Relaxed structures: SnGe4Si

Films of SnGe4Si with (100) faces were cut to different thicknesses. Hydrogen caps every broken bond. The in-plane lattice was held at the bulk's, and all atoms relaxed.

SnGe4Si (I-4m2), relaxed in HSE06 (VASP):
{"group": "I-4m2", "cell": {"a": 4.089, "c": 17.377}, "sites": [["Ge", "4e", 0, 0, 0.1577], ["Ge", "4f", 0, 0.5, 0.5772], ["Si", "2b", 0, 0, 0.5], ["Sn", "2c", 0, 0.5, 0.25]]}

The (100) surface of SnGe4Si (I-4m2), 4.1 Å film, hydrogen-capped, relaxed in HSE06 (VASP):
24
Lattice="17.3781 0 0 0 4.089 0 0 0 17.7845" pbc="T T F"
H 14.014 0 6.38
H 10.615 2.045 6.548
H 8.148 0 6.602
H 5.031 2.045 6.642
H 2.265 0 6.79
H 16.552 2.045 6.802
Sn 13.046 0 7.798
Ge 11.482 2.045 7.816
Ge 7.284 0 7.875
Ge 5.925 2.045 7.894
Ge 1.343 0 8.021
Si 0.041 2.045 8.015
Si 8.73 0 9.769
Ge 10.032 2.045 9.764
Ge 14.614 0 9.89
Ge 15.973 2.045 9.91
Ge 2.793 0 9.969
Sn 4.357 2.045 9.987
H 7.863 0 10.982
H 10.954 2.045 10.995
H 13.72 0 11.143
H 1.926 0 11.237
H 16.837 2.045 11.183
H 5.325 2.045 11.404

The (100) surface of SnGe4Si (I-4m2), 4.1 Å film, hydrogen-capped, relaxed in PBEsol (GPAW):
24
Lattice="17.3265 0 0 0 4.0931 0 0 0 17.7845" pbc="T T F"
H 13.983 0 6.383
H 10.565 2.047 6.535
H 8.146 0 6.588
H 5 2.047 6.623
H 2.285 0 6.77
H 16.48 2.047 6.784
Sn 13.006 0 7.805
Ge 11.449 2.047 7.821
Ge 7.264 0 7.878
Ge 5.907 2.047 7.896
Ge 1.339 0 8.014
Si 0.039 2.047 8.006
Si 8.702 0 9.779
Ge 10.003 2.047 9.77
Ge 14.57 0 9.889
Ge 15.927 2.047 9.907
Ge 2.786 0 9.963
Sn 4.343 2.047 9.979
H 7.817 0 11.001
H 10.948 2.047 11.015
H 1.901 0 11.249
H 13.663 0 11.162
H 16.81 2.047 11.197
H 5.32 2.047 11.401

The (100) surface of SnGe4Si (I-4m2), 4.1 Å film, hydrogen-capped, relaxed in r2SCAN (VASP):
24
Lattice="17.3557 0 0 0 4.0883 0 0 0 17.7845" pbc="T T F"
H 13.996 0 6.383
H 8.142 0 6.604
H 5.033 2.044 6.638
H 10.596 2.044 6.551
H 2.266 0 6.794
H 16.524 2.044 6.801
Sn 13.027 0 7.804
Ge 11.462 2.044 7.819
Ge 7.279 0 7.878
Ge 5.922 2.044 7.893
Ge 1.337 0 8.022
Si 0.039 2.044 8.012
Si 8.717 0 9.773
Ge 10.015 2.044 9.763
Ge 14.6 0 9.891
Ge 15.956 2.044 9.906
Ge 2.785 0 9.965
Sn 4.35 2.044 9.98
H 7.847 0 10.984
H 10.944 2.044 10.991
H 13.711 0 11.147
H 1.918 0 11.234
H 16.819 2.044 11.18
H 5.318 2.044 11.401

The (100) surface of SnGe4Si (I-4m2), 6.1 Å film, hydrogen-capped, relaxed in HSE06 (VASP):
30
Lattice="17.3781 0 0 0 4.089 0 0 0 19.8224" pbc="T T F"
H 13.918 0 6.37
H 5.177 2.045 6.538
H 2.235 0 6.693
H 8.281 0 6.724
H 10.536 2.045 6.682
H 16.491 2.045 6.765
Sn 13.015 0 7.831
Ge 1.323 0 7.933
Ge 7.338 0 7.942
Ge 5.975 2.045 7.855
Ge 11.447 2.045 7.921
Si 0.016 2.045 7.953
Ge 2.754 0 9.911
Si 8.698 0 9.911
Ge 14.619 0 9.911
Sn 4.345 2.045 9.911
Ge 10.034 2.045 9.911
Ge 16.018 2.045 9.911
Ge 1.323 0 11.889
Ge 7.338 0 11.881
Si 0.016 2.045 11.869
Ge 11.447 2.045 11.901
Sn 13.015 0 11.992
Ge 5.975 2.045 11.968
H 2.235 0 13.129
H 8.281 0 13.098
H 10.536 2.045 13.141
H 16.491 2.045 13.057
H 5.177 2.045 13.284
H 13.918 0 13.453

The (100) surface of SnGe4Si (I-4m2), 6.1 Å film, hydrogen-capped, relaxed in PBEsol (GPAW):
30
Lattice="17.3265 0 0 0 4.0931 0 0 0 19.8224" pbc="T T F"
H 13.892 0 6.366
H 5.139 2.047 6.523
H 2.247 0 6.676
H 8.278 0 6.708
H 10.495 2.047 6.665
H 16.418 2.047 6.752
Sn 12.982 0 7.835
Ge 1.316 0 7.933
Ge 7.314 0 7.942
Ge 5.954 2.047 7.859
Ge 11.422 2.047 7.925
Si 0.011 2.047 7.95
Ge 2.745 0 9.911
Si 8.674 0 9.911
Ge 14.576 0 9.911
Sn 4.331 2.047 9.911
Ge 10.006 2.047 9.911
Ge 15.967 2.047 9.911
Ge 1.316 0 11.889
Ge 7.314 0 11.881
Si 0.011 2.047 11.872
Ge 11.422 2.047 11.898
Sn 12.982 0 11.987
Ge 5.954 2.047 11.963
H 2.247 0 13.147
H 8.278 0 13.115
H 16.418 2.047 13.071
H 10.495 2.047 13.157
H 5.139 2.047 13.299
H 13.892 0 13.456

The (100) surface of SnGe4Si (I-4m2), 6.1 Å film, hydrogen-capped, relaxed in r2SCAN (VASP):
30
Lattice="17.3557 0 0 0 4.0883 0 0 0 19.8224" pbc="T T F"
H 13.903 0 6.364
H 5.178 2.044 6.538
H 2.232 0 6.698
H 8.27 0 6.727
H 10.528 2.044 6.685
H 16.458 2.044 6.767
Sn 13.005 0 7.833
Ge 1.313 0 7.934
Ge 7.329 0 7.947
Ge 5.968 2.044 7.86
Ge 11.436 2.044 7.927
Si 0.01 2.044 7.951
Ge 2.739 0 9.911
Si 8.689 0 9.911
Ge 14.61 0 9.911
Sn 4.331 2.044 9.911
Ge 10.021 2.044 9.911
Ge 16.002 2.044 9.911
Ge 1.313 0 11.888
Ge 7.329 0 11.875
Si 0.01 2.044 11.871
Ge 11.436 2.044 11.895
Sn 13.005 0 11.99
Ge 5.968 2.044 11.963
H 2.232 0 13.124
H 8.27 0 13.096
H 10.528 2.044 13.138
H 16.458 2.044 13.055
H 5.178 2.044 13.284
H 13.903 0 13.459

The (100) surface of SnGe4Si (I-4m2), 8.2 Å film, hydrogen-capped, relaxed in HSE06 (VASP):
36
Lattice="17.3781 0 0 0 4.089 0 0 0 21.8603" pbc="T T F"
H 13.866 0 6.332
H 5.26 2.045 6.483
H 2.2 0 6.672
H 10.496 2.045 6.725
H 8.36 0 6.774
H 16.453 2.045 6.787
Sn 12.997 0 7.814
Ge 6.02 2.045 7.822
Ge 1.3 0 7.922
Ge 11.43 2.045 7.948
Ge 7.379 0 7.962
Si 17.374 2.045 7.962
Ge 2.759 0 9.883
Ge 14.606 0 9.888
Sn 4.356 2.045 9.85
Ge 16.006 2.045 9.927
Si 8.698 0 9.965
Ge 10.042 2.045 9.965
Ge 1.353 0 11.895
Ge 7.317 0 11.933
Si 0.009 2.045 11.895
Sn 13.045 0 12.01
Ge 5.917 2.045 11.972
Ge 11.448 2.045 11.977
Ge 2.741 0 13.912
Si 8.685 0 13.898
Ge 9.989 2.045 13.939
Ge 16.068 2.045 13.898
Ge 14.709 0 14.038
Sn 4.308 2.045 14.046
H 1.807 0 15.135
H 7.764 0 15.073
H 17.049 2.045 15.087
H 10.889 2.045 15.189
H 13.949 0 15.377
H 5.177 2.045 15.529

The (100) surface of SnGe4Si (I-4m2), 8.2 Å film, hydrogen-capped, relaxed in PBEsol (GPAW):
36
Lattice="17.3265 0 0 0 4.0931 0 0 0 21.8603" pbc="T T F"
H 13.826 0 6.334
H 5.236 2.047 6.464
H 2.212 0 6.655
H 10.438 2.047 6.714
H 8.368 0 6.758
H 16.387 2.047 6.771
Sn 12.952 0 7.824
Ge 6.009 2.047 7.825
Ge 1.294 0 7.924
Ge 7.364 0 7.962
Ge 11.393 2.047 7.953
Si 17.319 2.047 7.961
Sn 4.347 2.047 9.848
Ge 2.758 0 9.881
Ge 14.556 0 9.893
Ge 15.951 2.047 9.928
Si 8.675 0 9.971
Ge 10.013 2.047 9.973
Ge 1.35 0 11.888
Ge 7.288 0 11.932
Si 0.012 2.047 11.889
Sn 13.01 0 12.013
Ge 5.893 2.047 11.967
Ge 11.421 2.047 11.979
Ge 2.73 0 13.907
Si 8.656 0 13.9
Ge 9.957 2.047 13.936
Ge 16.027 2.047 13.898
Ge 14.672 0 14.035
Sn 4.289 2.047 14.036
H 1.775 0 15.146
H 7.724 0 15.089
H 17.031 2.047 15.102
H 10.876 2.047 15.205
H 13.899 0 15.396
H 5.163 2.047 15.527

The (100) surface of SnGe4Si (I-4m2), 8.2 Å film, hydrogen-capped, relaxed in r2SCAN (VASP):
36
Lattice="17.3557 0 0 0 4.0883 0 0 0 21.8603" pbc="T T F"
H 13.838 0 6.329
H 5.27 2.044 6.476
H 2.195 0 6.681
H 10.476 2.044 6.732
H 8.356 0 6.773
H 16.429 2.044 6.791
Sn 12.977 0 7.82
Ge 6.022 2.044 7.821
Ge 1.292 0 7.93
Ge 7.377 0 7.963
Ge 11.41 2.044 7.956
Si 17.348 2.044 7.967
Sn 4.352 2.044 9.846
Ge 2.754 0 9.884
Ge 14.589 0 9.892
Ge 15.985 2.044 9.932
Si 8.688 0 9.967
Ge 10.027 2.044 9.97
Ge 1.35 0 11.891
Ge 7.307 0 11.928
Si 0.011 2.044 11.894
Sn 13.03 0 12.014
Ge 5.911 2.044 11.968
Ge 11.432 2.044 11.977
Ge 2.732 0 13.905
Si 8.67 0 13.893
Ge 9.97 2.044 13.93
Ge 16.054 2.044 13.897
Ge 14.7 0 14.04
Sn 4.299 2.044 14.04
H 1.798 0 15.128
H 7.751 0 15.07
H 17.034 2.044 15.087
H 10.873 2.044 15.18
H 13.948 0 15.384
H 5.16 2.044 15.531
